Relaxed structures: ZrTiTe4

In ZrTiTe4, one Zr atom in 4 was replaced by V, Y or In. All runs used one cell of 24 atoms, in which the atoms and the lattice relaxed.

V substituting for Zr in ZrTiTe4 (P2/m), 1 in 4, spin-polarized, relaxed in r2SCAN+rVV10:
{"group": "C2/m", "cell": {"a": 13.289, "b": 15.391, "c": 9.422, "beta": 134.79}, "sites": [["Te", "4i", 0.1984, 0, 0.6542], ["Te", "4i", 0.2079, 0.5, 0.6689], ["Te", "8j", 0.0443, 0.3745, 0.8228], ["Te", "8j", 0.0445, 0.1202, 0.8278], ["Te", "8j", 0.1992, 0.2501, 0.6561], ["Ti", "8j", 0.2463, 0.1234, 0.4912], ["V", "2a", 0, 0, 0], ["Zr", "2b", 0, 0.5, 0], ["Zr", "4g", 0, 0.2477, 0]]}

V substituting for Zr in ZrTiTe4 (P2/m), 1 in 4, spin-polarized, relaxed in rVV10:
{"group": "C2/m", "cell": {"a": 13.324, "b": 15.563, "c": 9.473, "beta": 134.62}, "sites": [["Te", "4i", 0.1971, 0, 0.6545], ["Te", "4i", 0.2084, 0.5, 0.6716], ["Te", "8j", 0.0461, 0.3747, 0.8225], ["Te", "8j", 0.0465, 0.1198, 0.8297], ["Te", "8j", 0.1975, 0.2497, 0.6562], ["Ti", "8j", 0.2465, 0.1238, 0.4919], ["V", "2a", 0, 0, 0], ["Zr", "2b", 0, 0.5, 0], ["Zr", "4g", 0, 0.2483, 0]]}

Y substituting for Zr in ZrTiTe4 (P2/m), 1 in 4, relaxed in r2SCAN+rVV10:
{"group": "C2/m", "cell": {"a": 13.23, "b": 15.731, "c": 9.505, "beta": 134.08}, "sites": [["Te", "4i", 0.1913, 0.5, 0.6397], ["Te", "4i", 0.2007, 0, 0.6575], ["Te", "8j", 0.0412, 0.1305, 0.8127], ["Te", "8j", 0.0445, 0.3754, 0.8256], ["Te", "8j", 0.2017, 0.2521, 0.6576], ["Ti", "8j", 0.2488, 0.125, 0.4997], ["Y", "2a", 0, 0, 0], ["Zr", "2b", 0, 0.5, 0], ["Zr", "4g", 0, 0.2508, 0]]}

Y substituting for Zr in ZrTiTe4 (P2/m), 1 in 4, relaxed in rVV10:
{"group": "C2/m", "cell": {"a": 13.256, "b": 15.879, "c": 9.56, "beta": 133.84}, "sites": [["Te", "4i", 0.0416, 0.5, 0.3425], ["Te", "4i", 0.0496, 0, 0.3596], ["Te", "8j", 0.0424, 0.2479, 0.3424], ["Te", "8j", 0.2204, 0.3754, 0.1736], ["Te", "8j", 0.2297, 0.1303, 0.1863], ["Ti", "8j", 0.2492, 0.375, 0.5006], ["Y", "2a", 0, 0, 0], ["Zr", "2b", 0, 0.5, 0], ["Zr", "4g", 0, 0.251, 0]]}

In substituting for Zr in ZrTiTe4 (P2/m), 1 in 4, relaxed in r2SCAN+rVV10:
{"group": "C2/m", "cell": {"a": 13.27, "b": 15.649, "c": 9.486, "beta": 134.18}, "sites": [["In", "2a", 0, 0, 0], ["Te", "4i", 0.0435, 0.5, 0.3435], ["Te", "4i", 0.0521, 0, 0.355], ["Te", "8j", 0.0432, 0.2476, 0.3425], ["Te", "8j", 0.2192, 0.3754, 0.1735], ["Te", "8j", 0.2254, 0.1287, 0.1856], ["Ti", "8j", 0.2474, 0.3743, 0.4969], ["Zr", "2b", 0, 0.5, 0], ["Zr", "4g", 0, 0.2503, 0]]}

In substituting for Zr in ZrTiTe4 (P2/m), 1 in 4, relaxed in rVV10:
{"group": "C2/m", "cell": {"a": 13.247, "b": 15.843, "c": 9.538, "beta": 133.75}, "sites": [["In", "2a", 0, 0, 0], ["Te", "4i", 0.0414, 0.5, 0.3431], ["Te", "4i", 0.0519, 0, 0.3584], ["Te", "8j", 0.0409, 0.2475, 0.3418], ["Te", "8j", 0.2214, 0.376, 0.1728], ["Te", "8j", 0.2281, 0.1305, 0.1873], ["Ti", "8j", 0.247, 0.374, 0.4964], ["Zr", "2b", 0, 0.5, 0], ["Zr", "4g", 0, 0.2518, 0]]}
